Computed properties of Be3CdHg3S7 (R3m)

Be3CdHg3S7 was derived from Be3CdZn3S7 (R3m; itself made from ZnS by substitution) by replacing Zn by Hg.

Method
The geometry is from r2SCAN (VASP, 500 eV cutoff) under symmetry constraints. Single-point runs followed with the hybrid HSE06 (VASP). Values from PBEsol (VASP) follow a separate relaxation.

Computing times, on virtual CPUs of a shared Intel Xeon server
Method | k-points | One run
r2SCAN (VASP) | 10×10×10 | 13 min on 16 CPUs
PBEsol (VASP) | 10×10×10 | 2.8 min on 12 CPUs
HSE06 (VASP) | 4×4×4 | 30 min on 16 CPUs
One run is the wall time to compute the 14-atom cell from scratch, at fixed geometry with those k-points, plus any analysis of its bands, orbitals and charges, which differs between methods. Semilocal runs correct the energies, forces and stresses of HSE06 (VASP) for a coarse k-mesh, and a single run's time leaves them out.

Spin-orbit coupling is left out of the properties listed below, though the crystal holds Hg. The formation energy's elemental references include the S8 molecule. The HSE06 k-mesh is coarse, which can put its gap about 0.1 eV off.

Structure
The crystal is trigonal (R3m). Its primitive cell in POSCAR format:
Be3CdHg3S7
1.0
1.905 3.2995 0
-1.905 3.2995 0
0 -2.1997 22.919
Be S Hg Cd
3 7 3 1
Direct
0.5668 0.5668 0.7004
0.1402 0.1402 0.4207
0.4341 0.4341 0.3023
0.9637 0.9637 0.891
0.2423 0.2423 0.727
0.537 0.537 0.6111
0.816 0.816 0.4481
0.1102 0.1102 0.3307
0.4044 0.4044 0.2131
0.6847 0.6847 0.054
0.9994 0.9994 0.9982
0.2784 0.2784 0.8354
0.8521 0.8521 0.5562
0.7206 0.7206 0.1619

Be has 4 S at 2.04 to 2.29 Å; Cd has 4 S at 2.47 to 2.49 Å; Hg has 4 S at 2.46 to 2.54 Å.

Properties
Method | Band gap (eV) | Formation energy (eV/atom) | Volume per atom (Å³)
r2SCAN | 0.61 | −0.574 | 20.58
HSE06 | 1.21 | n/a | n/a
PBEsol | 0.28 | −0.491 | 20.12

In r2SCAN the gap is direct; the valence edge is mainly S p; the conduction edge is mainly Hg s and S s.

Stability
At 0 K, the machine-learned potential PET-OMAD-S finds a vibration that is very soft or unstable.